Relaxed structures: RbBaSrO6I

In RbBaSrO6I, every I atom was replaced by Cl or Br. Each began in the structure of RbBaSrO6I, and the atoms and the lattice relaxed within its symmetry.

RbBaSrO6I (R3), relaxed in r2SCAN:
{"group": "R3", "cell": {"a": 6.051, "c": 17.383}, "sites": [["Ba", "3a", 0, 0, 0.8048], ["I", "3a", 0, 0, 0.4436], ["O", "9b", 0.0457, 0.5321, 0.044], ["O", "9b", 0.1715, 0.3672, 0.1705], ["Rb", "3a", 0, 0, 0.0394], ["Sr", "3a", 0, 0, 0.2573]]}

RbBaSrO6Cl (R3m), relaxed in PBEsol:
{"group": "R3m", "cell": {"a": 5.748, "c": 16.578}, "sites": [["Ba", "3a", 0, 0, 0.1875], ["Cl", "3a", 0, 0, 0.5586], ["O", "9b", 0.0528, 0.5264, 0.1668], ["O", "9b", 0.1963, 0.3925, 0.2859], ["Rb", "3a", 0, 0, 0.9627], ["Sr", "3a", 0, 0, 0.7444]]}

RbBaSrO6Br (R3m), relaxed in PBEsol (doubtful: two programs disagree under PBEsol):
{"group": "R3m", "cell": {"a": 5.863, "c": 17.005}, "sites": [["Ba", "3a", 0, 0, 0.8097], ["Br", "3a", 0, 0, 0.4421], ["O", "9b", 0.0481, 0.524, 0.0448], ["O", "9b", 0.1863, 0.3727, 0.1686], ["Rb", "3a", 0, 0, 0.0392], ["Sr", "3a", 0, 0, 0.2574]]}

RbBaSrO6Br (R3m), relaxed in r2SCAN+D3(BJ):
{"group": "R3m", "cell": {"a": 5.873, "c": 16.98}, "sites": [["Ba", "3a", 0, 0, 0.8113], ["Br", "3a", 0, 0, 0.442], ["O", "9b", 0.049, 0.5245, 0.0451], ["O", "9b", 0.1874, 0.3748, 0.1686], ["Rb", "3a", 0, 0, 0.0373], ["Sr", "3a", 0, 0, 0.2571]]}

RbBaSrO6Br (R3m), held on the lattice of RbBaSrO6I, relaxed in r2SCAN (doubtful: two programs disagree under PBEsol):
{"group": "R3m", "cell": {"a": 6.051, "c": 17.379}, "sites": [["Ba", "3a", 0, 0, 0.8041], ["Br", "3a", 0, 0, 0.4428], ["O", "9b", 0.0569, 0.5285, 0.0461], ["O", "9b", 0.1895, 0.379, 0.1678], ["Rb", "3a", 0, 0, 0.042], ["Sr", "3a", 0, 0, 0.2579]]}

RbBaSrO6Br (R3m), held on the lattice of RbBaSrO6I, relaxed in PBEsol (doubtful: two programs disagree under PBEsol):
{"group": "R3m", "cell": {"a": 6.049, "c": 17.25}, "sites": [["Ba", "3a", 0, 0, 0.1977], ["Br", "3a", 0, 0, 0.5568], ["O", "9b", 0.0443, 0.5221, 0.1649], ["O", "9b", 0.1948, 0.3896, 0.2877], ["Rb", "3a", 0, 0, 0.9567], ["Sr", "3a", 0, 0, 0.7421]]}
